Relaxed structures: Li4ZrTiO6

The amount of Mg in Li4ZrTiO6 was varied, by putting it in place of one Li atom (site 4 of 4) in cells of 36 and 12 atoms. In each cell the atoms and the lattice relaxed.

Mg substituting for Li (site 4 of 4) in Li4ZrTiO6 (C2), 8.33% Mg, relaxed in PBEsol (VASP):
36
Lattice="-0.7252 -4.4506 -4.8447 -0.7252 4.4506 -4.8447 7.0371 0 -4.7284" pbc="T T T"
O 3.497 -0.71 -12.094
O 5.932 -2.171 -11.976
O 5.868 0.624 -11.978
Li 1.633 -0.702 -10.864
Li 4.199 -2.218 -10.803
Zr 4.145 0.846 -10.818
O 2.466 -2.178 -9.605
O 2.505 0.624 -9.608
O 5.032 2.263 -9.56
O 4.908 -0.711 -9.55
Li 0.656 -2.14 -8.475
Li 0.712 0.705 -8.487
Ti 3.259 -0.811 -8.41
Li 3.259 2.323 -8.41
Ti 5.792 3.632 -8.399
Li 5.862 -2.14 -8.346
Li 5.806 0.705 -8.333
O 1.61 -0.711 -7.271
O 1.486 2.263 -7.261
O 4.051 -2.178 -7.215
O 4.013 0.624 -7.213
Zr -0.26 -3.695 -6.046
Li 2.319 -2.218 -6.017
Mg -0.26 -0.716 -6.046
Li 4.885 -0.702 -5.957
Zr 2.373 0.846 -6.003
Li -0.26 2.231 -6.046
O 0.586 -2.171 -4.845
O 0.649 0.624 -4.843
O 3.021 -0.71 -4.727
O 5.822 0.614 -4.724
O 0.41 3.728 -4.745
Ti 1.451 -0.819 -3.577
Li 3.984 0.707 -3.566
O -0.204 -0.723 -2.503
O 2.146 0.614 -2.408

Mg substituting for Li (site 4 of 4) in Li4ZrTiO6 (C2), 25% Mg, relaxed in PBEsol (VASP):
12
Lattice="2.5859 -4.5024 0.0662 2.5859 4.5024 0.0662 -1.8101 0 4.7877" pbc="T T T"
O 1.23 -0.733 0.038
O 3.909 0.623 0.117
Li 2.133 -2.154 1.263
Li 2.133 0.745 1.263
Ti 2.133 3.686 1.263
O 0.388 -2.194 2.429
O 0.358 0.623 2.409
O 3.037 -0.733 2.488
Zr 1.228 -3.696 3.657
Mg 1.228 -0.735 3.657
Li 1.228 2.26 3.657
O 2.069 -2.194 4.885
